Crystal record: CuPbF6 (R-3)

CuPbF6 was derived from NiPbF6 (R-3) by replacing Ni by Cu.

Method
Our DFT code relaxed the cell in PBEsol, with our DFT code's soft PAW datasets, plane waves to 420 eV, Gaussian smearing of 0.1 eV. A copy was also relaxed with the machine-learned potential PET-OMat-S and r2SCAN (our DFT code).

Computing times, on virtual CPUs of a shared AMD EPYC server
Method | k-points | One run
PBEsol (our DFT code) | 9×9×9 | 74 s on 1 CPU
r2SCAN (our DFT code) | 9×9×9 | 67 s on 1 CPU
HSE06 (VASP) | 5×5×5 | not given
PET-OMat-S | n/a | under 1 s on 1 CPU
PBEsol+DMFT (w2dynamics) | 8×8×8 | not given
One run is the wall time to compute the 8-atom cell from scratch, at fixed geometry with those k-points, plus any analysis of its bands, orbitals and charges, which differs between methods. DMFT's k-points and times are for primitive cells, which can have fewer atoms, and one run covers its bands and all the iterations of its loop.

PBEsol often misses the gap of magnetic compounds like this one. The density of states is a broadened average over interpolated bands, and can be 20% or more from the value at the Fermi level itself. Bulk CuPbF6 was computed with parallel spins. At its relaxed geometry under PBEsol, the lower of two antiparallel starts ends about 40 meV per magnetic atom higher, and no other order was tried.

Structure
data_CuPbF6
_symmetry_space_group_name_H-M 'R-3'
_symmetry_Int_Tables_number 148
_cell_length_a 5.388
_cell_length_b 5.388
_cell_length_c 14.091
_cell_angle_alpha 90
_cell_angle_beta 90
_cell_angle_gamma 120
loop_
_atom_site_label
_atom_site_fract_x
_atom_site_fract_y
_atom_site_fract_z
F1 0.015 0.3979 0.247
Cu1 0 0 0.5
Pb1 0 0 0

Properties
Formation energy (eV/atom): PBEsol gives −1.737, r2SCAN gives −1.975
Spin moment per atom (μB): PBEsol gives 0.13, r2SCAN gives 0.12
Volume per atom (Å³): PBEsol gives 14.76, PET-OMat-S gives 15.23, r2SCAN gives 14.14
Bulk modulus (GPa): PBEsol gives 16
Density of states at E_F (states/eV per atom): PBEsol gives 0.32, r2SCAN gives 0.34

It has no band gap in PBEsol, and the states at the Fermi level are mainly Cu d and F p. The hybrid HSE06 in our DFT code has no result, as its electronic state failed the program's own checks. Dynamical mean-field theory (PBEsol+DMFT in w2dynamics; U = 9.4 eV and J = 0.98 eV on Cu d; a static U of 12 eV on F p) describes the paramagnet at 600 K. Such results depend on U and J, and a gap is typically 0.6 eV off. The paramagnet is an insulator, whose states are 70% Cu d just below the gap and 14% just above. It has a gap of about 2.8 eV and unscreened d moments of up to 0.9 μB.

Stability
At 0 K, PBEsol finds no imaginary vibration at the zone centre, though r2SCAN finds it unstable, with imaginary vibration at the zone centre (down to 1096i cm⁻¹).